Computed properties of Ti4Rh4AsP3 (P-43m)

Ti4Rh4AsP3 was built from TiRhAs (F-43m) by replacing 75% of the As by P in an ordered pattern.

Method
VASP relaxed the cell in HSE06, with PBE PAW potentials (P, Ti_sv, As, Rh_pv), a 450 eV cutoff, Gaussian smearing of 0.02 eV, 25% exact exchange screened at 0.2 1/Å, and energies, forces and stresses corrected to twice the k-points along each axis by r2SCAN's change. That geometry also served for RPA@r2SCAN (VASP). A copy was also relaxed with r2SCAN (VASP).

Computing times, on virtual CPUs of a shared AMD EPYC server
Method | k-points | One run
HSE06 (VASP) | 2×2×2 | 7.5 min on 8 CPUs
r2SCAN (VASP) | 4×4×4 | 3.8 min on 1 CPU
TPSS (VASP) | 4×4×4 | 2.9 min on 2 CPUs
DD-RSH-CAM (VASP) | 2×2×2 | 8.8 min on 4 CPUs
RPA@r2SCAN (VASP) | n/a | 5.7 h on 16 CPUs
One run is the wall time to compute the 12-atom cell from scratch, at fixed geometry with those k-points, plus any analysis of its bands, orbitals and charges, which differs between methods. One run of DD-RSH-CAM (VASP) leaves out the run for its permittivity. Semilocal runs correct the energies, forces and stresses of HSE06 (VASP) for a coarse k-mesh, and a single run's time leaves them out. The RPA's time for a cell covers about twenty starts of its program, on the primitive cell and several k-meshes, which count as one run.

The formation energy's elemental references include orthorhombic P. The RPA's numerical error is about 5 meV per atom in a crystal with a clear gap and 15 in one without, or at times three times that, so it doesn't resolve smaller differences. The HSE06 k-mesh is coarse, which can put its gap about 0.1 eV off.

Structure
data_Ti4Rh4AsP3
_symmetry_space_group_name_H-M 'P-43m'
_symmetry_Int_Tables_number 215
_cell_length_a 5.727
_cell_length_b 5.727
_cell_length_c 5.727
_cell_angle_alpha 90
_cell_angle_beta 90
_cell_angle_gamma 90
loop_
_atom_site_label
_atom_site_fract_x
_atom_site_fract_y
_atom_site_fract_z
Ti1 0 0 0.5
Ti2 0.5 0.5 0.5
P1 0 0.5 0.5
As1 0 0 0
Rh1 0.2533 0.2533 0.7467

Properties
Band gap (eV): HSE06 gives 1.70, r2SCAN gives 1.04
Formation energy (eV/atom): HSE06 gives −1.207, r2SCAN gives −1.073, RPA@r2SCAN gives −0.937
Volume per atom (Å³): HSE06 gives 15.65, r2SCAN gives 15.94
Bulk modulus (GPa): HSE06 gives 192, r2SCAN gives 181

In HSE06 the gap is direct in this ordered cell; the valence edge is mainly Ti d; the conduction edge is mainly Ti d.

Stability
At 0 K, PBEsol in the program Quantum ESPRESSO finds no imaginary vibration at the zone centre. Its HSE06 energy of mixing from TiRhAs and TiRhP in the F-43m structure is +4 meV/atom. In RPA@r2SCAN (VASP), at the HSE06 geometry, this crystal's energy of mixing from TiRhAs and TiRhP in the F-43m structure is 1.6 meV/atom.